Relaxed structures: RuAl2

The amount of Si in RuAl2 was varied, by putting it in place of one Al atom in cells of 48, 24 and 6 atoms. In each cell the atoms and the lattice relaxed.

RuAl2 (Fddd), relaxed in MS2 (GPAW):
{"group": "Fddd", "origin": 2, "cell": {"a": 4.717, "b": 7.998, "c": 8.785}, "sites": [["Al", "16f", 0.125, 0.2957, 0.125], ["Ru", "8b", 0.125, 0.125, 0.625]]}

Si substituting for Al in RuAl2 (Fddd), 3.12% Si, relaxed in r2SCAN (our DFT code):
48
Lattice="4.6999 7.9778 0.0034 -4.6999 7.9778 -0.0034 4.7063 0 8.7815" pbc="T T T"
Al 0.012 1.35 0.012
Ru 0.003 3.981 0.003
Al -2.349 5.348 0.001
Al 2.345 5.357 0.001
Al -0.002 6.615 0.004
Ru 2.351 7.98 0.002
Al 0.001 9.347 0.003
Al 2.361 10.595 0.003
Ru 0.003 11.966 0.008
Ru -2.38 7.99 0.051
Si 1.177 0.63 2.195
Al 1.177 3.344 2.195
Al -1.164 4.617 2.195
Al 3.518 4.617 2.196
Ru 1.177 5.979 2.195
Al -1.177 7.338 2.21
Al 3.53 7.338 2.181
Al 1.177 8.597 2.195
Ru -1.218 9.952 2.189
Ru 3.571 9.952 2.202
Al 1.177 11.339 2.195
Ru 1.177 14.006 2.195
Ru 4.734 7.99 4.34
Al 2.341 1.35 4.379
Ru 2.35 3.981 4.388
Al 4.703 5.348 4.39
Al 0.008 5.357 4.39
Al 2.355 6.615 4.387
Ru 0.003 7.98 4.389
Al 2.352 9.347 4.387
Al -0.008 10.595 4.388
Al 4.7 10.625 4.405
Ru 2.351 11.966 4.383
Al 2.36 14.577 4.406
Al 3.53 0.637 6.586
Al 3.53 3.366 6.586
Al 1.179 4.624 6.585
Al 5.881 4.624 6.587
Ru 3.53 5.997 6.586
Al 1.184 7.354 6.588
Al 5.875 7.354 6.584
Al 3.53 8.611 6.586
Ru 1.183 9.971 6.587
Ru 5.876 9.971 6.585
Al 3.53 11.338 6.586
Ru 3.53 13.959 6.586
Al 2.359 10.625 8.767
Al 4.7 14.577 8.766

Si substituting for Al in RuAl2 (Fddd), 3.12% Si, relaxed in PBEsol (our DFT code):
48
Lattice="4.6944 7.9739 0.0036 -4.6944 7.9739 -0.0036 4.7012 0 8.77" pbc="T T T"
Al 0.011 1.351 0.01
Ru 0.003 3.979 0.003
Al -2.347 5.347 0.001
Al -0.002 6.611 0.004
Ru 2.347 7.976 0.002
Al 0.001 9.343 0.003
Al 2.358 10.59 0.003
Ru 0.003 11.96 0.008
Ru -2.377 7.986 0.051
Si 1.175 0.629 2.192
Al 1.175 3.342 2.192
Al -1.163 4.613 2.192
Al 3.513 4.613 2.193
Ru 1.175 5.976 2.192
Al -1.173 7.335 2.207
Al 3.524 7.335 2.178
Al 1.175 8.594 2.192
Ru -1.216 9.947 2.186
Ru 3.567 9.947 2.199
Al 1.175 11.334 2.192
Ru 1.175 14 2.192
Ru 4.728 7.986 4.334
Al 2.34 1.351 4.375
Ru 2.348 3.979 4.382
Al 4.697 5.347 4.384
Al 0.008 5.355 4.384
Al 2.353 6.611 4.381
Ru 0.003 7.976 4.383
Al 2.35 9.343 4.382
Al -0.007 10.59 4.382
Al 4.696 10.618 4.399
Ru 2.348 11.96 4.377
Al 2.358 14.571 4.4
Al 3.526 0.635 6.577
Al 3.526 3.364 6.577
Al 1.178 4.622 6.576
Al 5.874 4.622 6.579
Ru 3.526 5.994 6.577
Al 1.184 7.35 6.58
Al 5.868 7.35 6.575
Al 3.526 8.606 6.577
Ru 1.182 9.966 6.578
Ru 5.87 9.966 6.577
Al 3.526 11.334 6.577
Ru 3.526 13.952 6.577
Al 7.044 5.355 8.771
Al 2.356 10.618 8.756
Al 4.694 14.571 8.755

Si substituting for Al in RuAl2 (Fddd), 6.25% Si, relaxed in r2SCAN (our DFT code):
24
Lattice="-4.6982 -3.9883 -4.3922 4.6982 -3.9883 4.3922 -4.6873 -3.9883 4.3806" pbc="T T T"
Ru -3.522 -5.937 -2.198
Si -3.522 -3.349 -2.198
Ru -4.661 -3.978 -0.054
Ru -7.071 -7.967 0.039
Al -4.691 -6.597 -0.004
Al -2.324 -5.381 0.021
Ru 0.003 -3.995 0.006
Al -2.362 -2.649 -0.015
Al -5.874 -8.611 2.212
Al -1.16 -8.611 2.166
Al -3.517 -7.355 2.189
Ru -5.911 -5.997 2.172
Ru -1.123 -5.997 2.206
Al -3.517 -4.612 2.189
Al 1.176 -4.625 2.195
Al -1.175 -3.356 2.197
Al -4.672 -10.626 4.393
Al -2.339 -9.31 4.359
Al -2.343 -6.597 4.382
Al -4.71 -5.381 4.357
Al 0.003 -5.321 4.411
Ru 2.348 -3.995 4.383
Al -1.161 -7.344 6.573
Ru 1.181 -5.989 6.581

Si substituting for Al in RuAl2 (Fddd), 6.25% Si, relaxed in PBEsol (our DFT code):
24
Lattice="-4.6928 -3.9863 -4.3868 4.6928 -3.9863 4.3868 -4.6813 -3.9863 4.3745" pbc="T T T"
Ru -3.518 -5.933 -2.195
Si -3.518 -3.348 -2.195
Ru -4.655 -3.975 -0.056
Ru -7.063 -7.962 0.04
Al -4.685 -6.594 -0.004
Al -2.322 -5.376 0.019
Ru 0.004 -3.992 0.007
Al -2.357 -2.646 -0.013
Al -5.864 -8.608 2.208
Al -1.161 -8.608 2.163
Al -3.512 -7.35 2.186
Ru -5.903 -5.995 2.169
Ru -1.122 -5.995 2.202
Al -3.512 -4.61 2.186
Al 1.175 -4.622 2.192
Al -1.173 -3.356 2.196
Al -4.668 -10.619 4.385
Al -2.336 -9.307 4.355
Al -2.34 -6.594 4.375
Al -4.703 -5.376 4.352
Al 0.004 -5.32 4.403
Ru 2.346 -3.992 4.377
Al -1.159 -7.342 6.562
Ru 1.18 -5.987 6.573

Si substituting for Al in RuAl2 (Fddd), 25% Si, relaxed in r2SCAN (our DFT code):
6
Lattice="2.3206 3.9826 0.0208 -2.3206 3.9826 -0.0208 2.3596 0 4.3958" pbc="T T T"
Al 0 1.31 0
Ru 0 3.961 0
Al 0 6.575 0
Si 1.18 0.666 2.198
Al 1.18 3.378 2.198
Ru 1.18 6.014 2.198

Si substituting for Al in RuAl2 (Fddd), 25% Si, relaxed in PBEsol (our DFT code):
6
Lattice="2.3181 3.9781 0.0216 -2.3181 3.9781 -0.0216 2.3585 0 4.3939" pbc="T T T"
Al 0 1.31 0
Ru 0 3.957 0
Al 0 6.569 0
Si 1.179 0.662 2.197
Al 1.179 3.372 2.197
Ru 1.179 6.009 2.197

Si substituting for Al in RuAl2 (Fddd), 25% Si, relaxed in LDA (GPAW):
6
Lattice="2.3038 3.9555 0.0203 -2.3038 3.9555 -0.0203 2.3419 0 4.365" pbc="T T T"
Al 0 1.305 0
Ru 0 3.935 0
Al 0 6.533 0
Si 1.171 0.657 2.183
Al 1.171 3.351 2.183
Ru 1.171 5.974 2.183

Si substituting for Al in RuAl2 (Fddd), 25% Si, relaxed in MS2 (GPAW):
6
Lattice="2.3265 3.9937 0.0221 -2.3265 3.9937 -0.0221 2.3681 0 4.3976" pbc="T T T"
Al 0 1.312 0
Ru 0 3.969 0
Al 0 6.593 0
Si 1.184 0.671 2.199
Al 1.184 3.387 2.199
Ru 1.184 6.032 2.199
